Relaxed structures: Al4Te2SeS

Hydrostatic pressure was applied to Al4Te2SeS. The atoms and the lattice relaxed at each pressure.

Al4Te2SeS (P3m1), at 0.5 GPa, relaxed in PBE+D3(BJ) (VASP):
{"group": "P3m1", "cell": {"a": 3.847, "c": 16.286}, "sites": [["Al", "1a", 0, 0, 0.0806], ["Al", "1a", 0, 0, 0.9246], ["Al", "1c", "2/3", "1/3", 0.4159], ["Al", "1c", "2/3", "1/3", 0.5726], ["S", "1b", "1/3", "2/3", 0.3602], ["Se", "1b", "1/3", "2/3", 0.641], ["Te", "1c", "2/3", "1/3", 0.1657], ["Te", "1c", "2/3", "1/3", 0.8394]]}

Al4Te2SeS (P3m1), at 1 GPa, relaxed in PBE+D3(BJ) (VASP):
{"group": "P3m1", "cell": {"a": 3.835, "c": 16.144}, "sites": [["Al", "1a", 0, 0, 0.0811], ["Al", "1a", 0, 0, 0.9241], ["Al", "1c", "2/3", "1/3", 0.4153], ["Al", "1c", "2/3", "1/3", 0.5731], ["S", "1b", "1/3", "2/3", 0.3591], ["Se", "1b", "1/3", "2/3", 0.6421], ["Te", "1c", "2/3", "1/3", 0.1671], ["Te", "1c", "2/3", "1/3", 0.838]]}

Al4Te2SeS (P3m1), at 2 GPa, relaxed in PBE+D3(BJ) (VASP):
{"group": "P3m1", "cell": {"a": 3.813, "c": 15.926}, "sites": [["Al", "1a", 0, 0, 0.0819], ["Al", "1a", 0, 0, 0.9235], ["Al", "1c", "2/3", "1/3", 0.4144], ["Al", "1c", "2/3", "1/3", 0.5736], ["S", "1b", "1/3", "2/3", 0.3574], ["Se", "1b", "1/3", "2/3", 0.6439], ["Te", "1c", "2/3", "1/3", 0.1693], ["Te", "1c", "2/3", "1/3", 0.836]]}
